Relaxed structures: NbSiC2

In NbSiC2, one Si atom in 8 was replaced by Al or Ga. All runs used one cell of 32 atoms, in which the atoms and the lattice relaxed.

Al substituting for Si in NbSiC2 (P63mc), 1 in 8, relaxed in PBEsol (GPAW):
{"group": "P3m1", "cell": {"a": 6.458, "c": 10.863}, "sites": [["Al", "1a", 0, 0, 0.9404], ["C", "1a", 0, 0, 0.7495], ["C", "1b", "1/3", "2/3", 0.2608], ["C", "1c", "2/3", "1/3", 0.4852], ["C", "1c", "2/3", "1/3", 0.9889], ["C", "3d", 0.1667, 0.3335, 0.4854], ["C", "3d", 0.1731, 0.3462, 0.9912], ["C", "3d", 0.3333, 0.1666, 0.2608], ["C", "3d", 0.5011, 0.0022, 0.7641], ["Nb", "1c", "2/3", "1/3", 0.1867], ["Nb", "1c", "2/3", "1/3", 0.6866], ["Nb", "3d", 0.167, 0.3341, 0.1853], ["Nb", "3d", 0.169, 0.338, 0.686], ["Si", "1b", "1/3", "2/3", 0.441], ["Si", "3d", 0.0024, 0.5012, 0.9437], ["Si", "3d", 0.3333, 0.1667, 0.44]]}

Ga substituting for Si in NbSiC2 (P63mc), 1 in 8, relaxed in PBEsol (GPAW):
{"group": "P3m1", "cell": {"a": 6.463, "c": 10.889}, "sites": [["C", "1a", 0, 0, 0.7473], ["C", "1b", "1/3", "2/3", 0.2617], ["C", "1c", "2/3", "1/3", 0.4862], ["C", "1c", "2/3", "1/3", 0.9876], ["C", "3d", 0.1669, 0.3338, 0.4848], ["C", "3d", 0.176, 0.3519, 0.993], ["C", "3d", 0.3346, 0.1673, 0.2609], ["C", "3d", 0.5004, 0.0007, 0.7637], ["Ga", "1a", 0, 0, 0.9434], ["Nb", "1c", "2/3", "1/3", 0.1856], ["Nb", "1c", "2/3", "1/3", 0.6876], ["Nb", "3d", 0.1673, 0.3346, 0.1862], ["Nb", "3d", 0.1687, 0.3375, 0.6848], ["Si", "1b", "1/3", "2/3", 0.4404], ["Si", "3d", 0.0023, 0.5011, 0.9427], ["Si", "3d", 0.334, 0.167, 0.4399]]}
